Relaxed structures: SiSn

The amount of Al in SiSn was varied, by putting it in place of one Si atom (site 2 of 4) in cells of 32 and 8 atoms. In each cell the atoms and the lattice relaxed.

Al substituting for Si (site 2 of 4) in SiSn (P3m1), 6.25% Al, relaxed in PBEsol (GPAW):
{"group": "P3m1", "cell": {"a": 8.395, "c": 14.083}, "sites": [["Al", "1a", 0, 0, 0.321], ["Si", "1a", 0, 0, 0.1492], ["Si", "1b", "1/3", "2/3", 0.8616], ["Si", "1c", "2/3", "1/3", 0.9095], ["Si", "3d", 0.0012, 0.5006, 0.1592], ["Si", "3d", 0.0046, 0.5023, 0.328], ["Si", "3d", 0.1678, 0.3356, 0.9074], ["Si", "3d", 0.3337, 0.1669, 0.8625], ["Sn", "1b", "1/3", "2/3", 0.6789], ["Sn", "1c", "2/3", "1/3", 0.0952], ["Sn", "1c", "2/3", "1/3", 0.387], ["Sn", "1c", "2/3", "1/3", 0.5862], ["Sn", "3d", 0.1656, 0.3312, 0.3902], ["Sn", "3d", 0.1676, 0.3352, 0.0916], ["Sn", "3d", 0.1679, 0.3359, 0.5875], ["Sn", "3d", 0.3334, 0.1667, 0.6773]]}

Al substituting for Si (site 2 of 4) in SiSn (P3m1), 25% Al, relaxed in PBEsol (GPAW):
8
Lattice="2.0861 -3.6133 0 -4.1723 0 0 0 0 -14.4466" pbc="T T T"
Si 0 0 -13.114
Si -2.086 -1.204 -12.452
Sn -2.086 -1.204 -9.851
Sn 0 0 -8.522
Sn 0 0 -5.763
Al 0 -2.409 -4.63
Si 0 -2.409 -2.185
Sn 0 0 -1.27
